Cubic Eu3Ir4Sn4 from first principles

The starting structure is that of Sr3Ir4Ga4 (I-43m), with Sr replaced by Eu, and Ga replaced by Sn.

Method
VASP relaxed the atoms and the lattice in PBE+U, with PBE PAW potentials (Sn_d, Eu, Ir), a 520 eV cutoff, Gaussian smearing of 0.1 eV, U = 6 eV on Eu f and 5×5×5 k-points along the computed cell's own vectors. The spins are collinear and spin–orbit coupling is left out, so no moment has an orbital part. An atom's moment is the part within a sphere round it, so the atoms' moments needn't add up to the cell's. In a test, a search of spin orders like the one below ended with antiparallel spins for three in four known antiferromagnets, and with parallel ones for seven in eight ferromagnets.

Computing times, on virtual CPUs of a shared Intel Xeon server
Method | k-points | Work | Runs | Total CPU time
PBE+U (VASP) | 5×5×5 | 1 cell of 11 atoms, relaxed | 6 | 46 h
A total includes any relaxation, mostly from another method's geometry, and further runs for band edges, spin states, other properties or references, whose cells and meshes can differ.

The PBE+U formation energy is against the pure elements, each relaxed by the same method, and has no fitted corrections. In a test on known compounds, such values lay typically 0.05 eV per atom from measured enthalpies, and over 0.18 in one case of ten. It doesn't show whether the crystal is stable against other compounds.

Structure
The crystal is cubic, I-43m (No. 217), with a = 8.145 Å. These and the sites are of the conventional cell, and the computed one has 11 atoms.

Element | Site | Position | Spin moment in PBE+U (μB)
Sn | 8c | 0.1938, 0.1938, 0.1938 | 0.00
Eu | 6b | 0, 0, 1/2 | 6.74
Ir | 8c | 0.1240, 0.1240, 0.8760 | −0.03

Results
Property | Method and value
Net spin moment of the 11-atom cell | PBE+U gives 21.26 μB
Formation energy | PBE+U gives −0.506 eV/atom
Volume | PBE+U gives 24.56 Å³ per atom

In PBE+U the state given has parallel spins, and no gap or one of under 0.1 eV. Its spins started with sizes of 7 μB on Eu. The crystal was first relaxed from a start with parallel spins, and two other patterns of signs were then tried at that geometry. The first state is the one given. The nearest other had antiparallel spins that cancel, and lay within 1 meV per atom of Eu of it, above or below. So small a difference leaves the true order open. The relaxation kept the symmetry of the atoms and their starting spins. Any distortions of under 0.02 Å were then averaged out.